Relaxed structures: Ga5N2P2As

A uniaxial stress strained Ga5N2P2As along [0001]. Positive strain is tensile. Indices refer to the conventional cell of the ordered crystal (R3m). The atoms and the rest of the lattice relaxed, so that the only stress is the imposed one.

Ga5N2P2As (R3m), -2% uniaxial strain along [0001], relaxed in PBE (VASP):
{"group": "R3m", "cell": {"a": 3.686, "c": 44.516}, "sites": [["As", "3a", 0, 0, 0.8523], ["Ga", "3a", 0, 0, 0.0036], ["Ga", "3a", 0, 0, 0.2094], ["Ga", "3a", 0, 0, 0.3923], ["Ga", "3a", 0, 0, 0.5981], ["Ga", "3a", 0, 0, 0.7977], ["N", "3a", 0, 0, 0.0477], ["N", "3a", 0, 0, 0.2529], ["P", "3a", 0, 0, 0.4453], ["P", "3a", 0, 0, 0.6506]]}

Ga5N2P2As (R3m), -1% uniaxial strain along [0001], relaxed in PBE (VASP):
{"group": "R3m", "cell": {"a": 3.678, "c": 44.97}, "sites": [["As", "3a", 0, 0, 0.1477], ["Ga", "3a", 0, 0, 0.2022], ["Ga", "3a", 0, 0, 0.4018], ["Ga", "3a", 0, 0, 0.6077], ["Ga", "3a", 0, 0, 0.7904], ["Ga", "3a", 0, 0, 0.9963], ["N", "3a", 0, 0, 0.7472], ["N", "3a", 0, 0, 0.9525], ["P", "3a", 0, 0, 0.3494], ["P", "3a", 0, 0, 0.5548]]}

Ga5N2P2As (R3m), +1% uniaxial strain along [0001], relaxed in PBE (VASP):
{"group": "R3m", "cell": {"a": 3.662, "c": 45.879}, "sites": [["As", "3a", 0, 0, 0.8522], ["Ga", "3a", 0, 0, 0.0039], ["Ga", "3a", 0, 0, 0.21], ["Ga", "3a", 0, 0, 0.3923], ["Ga", "3a", 0, 0, 0.5985], ["Ga", "3a", 0, 0, 0.798], ["N", "3a", 0, 0, 0.0472], ["N", "3a", 0, 0, 0.2526], ["P", "3a", 0, 0, 0.445], ["P", "3a", 0, 0, 0.6504]]}

Ga5N2P2As (R3m), +2% uniaxial strain along [0001], relaxed in PBE (VASP):
{"group": "R3m", "cell": {"a": 3.654, "c": 46.333}, "sites": [["As", "3a", 0, 0, 0.8521], ["Ga", "3a", 0, 0, 0.004], ["Ga", "3a", 0, 0, 0.2102], ["Ga", "3a", 0, 0, 0.3923], ["Ga", "3a", 0, 0, 0.5986], ["Ga", "3a", 0, 0, 0.798], ["N", "3a", 0, 0, 0.047], ["N", "3a", 0, 0, 0.2526], ["P", "3a", 0, 0, 0.4449], ["P", "3a", 0, 0, 0.6503]]}

Ga5N2P2As (R3m), +2% uniaxial strain along [0001], other dimensions held, relaxed in PBE (VASP):
{"group": "R3m", "cell": {"a": 3.669, "c": 46.333}, "sites": [["As", "3a", 0, 0, 0.8522], ["Ga", "3a", 0, 0, 0.0039], ["Ga", "3a", 0, 0, 0.2101], ["Ga", "3a", 0, 0, 0.3923], ["Ga", "3a", 0, 0, 0.5985], ["Ga", "3a", 0, 0, 0.798], ["N", "3a", 0, 0, 0.047], ["N", "3a", 0, 0, 0.2525], ["P", "3a", 0, 0, 0.445], ["P", "3a", 0, 0, 0.6504]]}
